Relaxed structures: SnSSe

One point defect at a time was put into SnSSe: S vacancy; Sn-on-Se antisite; F interstitial. The perfect cell has 27 atoms. Its lattice was held, and the atoms relaxed.

A neutral S vacancy in SnSSe (P3m1), 27-atom cell, relaxed in PBE+D3(BJ) (GPAW):
26
Lattice="5.6244 -3.2472 5.9073 0 -6.4945 -5.9073 5.6244 3.2472 -5.9073" pbc="T T T"
Se 3.946 -2.105 -7.653
Se 5.669 0.879 -7.653
Se 1.869 -5.411 -7.636
Se 5.644 -5.387 -7.505
Se 9.369 -5.262 -7.298
Se 7.796 -2.338 -7.154
Sn 7.479 -6.463 -5.819
Sn 5.683 -3.271 -5.828
Sn 7.547 -0.042 -5.828
Sn 9.489 -3.316 -5.087
S 3.559 -4.283 -4.555
S 5.574 -1.056 -4.436
S 7.147 -4.488 -4.182
Se 3.736 -2.198 -1.597
Se 7.462 -2.145 -1.56
Se 5.49 -5.485 -1.391
Sn 7.667 -6.368 -0.33
Sn 3.742 0.002 -0.061
Sn 9.353 -3.237 -0.014
Sn 5.585 -3.249 0.089
S 7.545 -4.389 1.422
S 9.447 -1.096 1.422
S 1.738 -0.944 1.352
S 5.577 -1.057 1.478
S 3.709 -3.949 1.725
Sn 5.597 -3.459 5.577

A neutral Sn-on-Se antisite in SnSSe (P3m1), 27-atom cell, relaxed in PBE+D3(BJ) (GPAW):
{"group": "R3m", "cell": {"a": 11.249, "c": 17.722}, "sites": [["S", "9b", 0.0955, 0.5477, 0.2146], ["S", "9b", 0.1042, 0.5521, 0.5284], ["S", "9b", 0.1062, 0.2123, 0.1937], ["Se", "3a", 0, 0, 0.0134], ["Se", "3a", 0, 0, 0.6933], ["Se", "18c", 0.0014, 0.3192, 0.3572], ["Sn", "3a", 0, 0, 0.2924], ["Sn", "9b", 0.2066, 0.1033, 0.4625], ["Sn", "9b", 0.2203, 0.4406, 0.7696], ["Sn", "9b", 0.2214, 0.4428, 0.4505]]}

A neutral F interstitial in SnSSe (P3m1), 27-atom cell, relaxed in PBE+D3(BJ) (GPAW):
28
Lattice="5.6244 -3.2472 5.9073 0 -6.4945 -5.9073 5.6244 3.2472 -5.9073" pbc="T T T"
Se 5.454 -5.235 -7.695
Se 2.06 -5.393 -7.508
Se 5.657 1.12 -7.473
Se 7.667 -2.273 -7.407
Se 3.854 -2.148 -7.444
Sn 0.231 -6.488 -5.879
Sn 2.02 -3.267 -5.798
Sn 5.704 -3.237 -5.785
Sn 3.847 -0.057 -5.809
Sn 9.509 -3.244 -5.63
Sn 7.61 -6.693 -5.498
S 3.87 -4.406 -4.355
S 7.582 -4.392 -4.302
S 5.747 -1.078 -4.344
Se 7.762 0.952 -1.894
Se 3.9 -2.25 -1.557
Se 5.688 -5.545 -1.485
Se 7.536 -2.292 -1.426
F 4.47 -8.563 -1.005
Sn 1.961 -3.301 -0.014
Sn 3.881 -0.081 0.045
Sn 5.709 -3.385 0.129
S 2.003 -1.111 1.461
S 9.6 -1.057 1.535
S 5.802 -7.669 1.6
S 7.622 -4.387 1.627
S 3.813 -4.301 1.63
S 5.672 -1.139 1.628
